Sr2AgAl (P21/m)

The starting structure is a calculated one from the Alexandria database (agm003629382).

Method
We optimised the atoms and lattice with plane-wave r2SCAN, keeping the symmetry. For comparison we relaxed it with the hybrid HSE06, PBEsol and the machine-learned potential PET-OMat-S.

Computing times, on virtual CPUs of a shared AMD EPYC server
Method | k-points | One run
r2SCAN | 7×9×5 | 1.9 min on 1 CPU
PBEsol | 7×9×5 | 74 s on 1 CPU
r2SCAN (second run) | 7×9×5 | 86 s on 1 CPU
HSE06 | 6×7×4 | 82 s on 6 CPUs
PET-OMat-S | n/a | under 1 s on 1 CPU
One run is the wall time to compute the 8-atom cell from scratch, at fixed geometry with those k-points, plus any analysis of its bands, orbitals and charges, which differs between methods.

HSE06 tends to make a metal's bands too wide and its moments too large, so a GGA is often nearer to measurement. The density of states is a broadened average over interpolated bands, and can be 20% or more from the value at the Fermi level itself.

Structure
data_Sr2AgAl
_symmetry_space_group_name_H-M 'P21/m'
_symmetry_Int_Tables_number 11
_cell_length_a 6.157
_cell_length_b 4.749
_cell_length_c 9.278
_cell_angle_alpha 90
_cell_angle_beta 103.79
_cell_angle_gamma 90
loop_
_atom_site_label
_atom_site_fract_x
_atom_site_fract_y
_atom_site_fract_z
Al1 0.829 0.25 0.2259
Sr1 0.2152 0.75 0.4238
Sr2 0.2828 0.25 0.0684
Ag1 0.3249 0.25 0.7236

Stability
At 0 K, PBEsol finds no imaginary vibration at the zone centre.

Properties
Property | Method and value
Formation energy (eV/atom) | r2SCAN gives −0.230, HSE06 gives −0.205, PBEsol gives −0.199, PET-OMat-S gives −0.229
Volume per atom (Å³) | r2SCAN gives 32.93, HSE06 gives 33.59, PBEsol gives 31.55, PET-OMat-S gives 33.27
Bulk modulus (GPa) | r2SCAN gives 29, PBEsol gives 30, PET-OMat-S gives 27
Density of states at E_F (states/eV per atom) | r2SCAN gives 0.61, HSE06 gives 0.45, PBEsol gives 0.76
Shear modulus (GPa) | r2SCAN gives 11, PBEsol gives 10, PET-OMat-S gives 9
Debye temperature from elasticity (K) | r2SCAN gives 178, PBEsol gives 165, PET-OMat-S gives 161
Highest phonon at Γ (cm⁻¹) | PBEsol gives 242, PET-OMat-S gives 221

It has no band gap in r2SCAN. It has none in HSE06 either.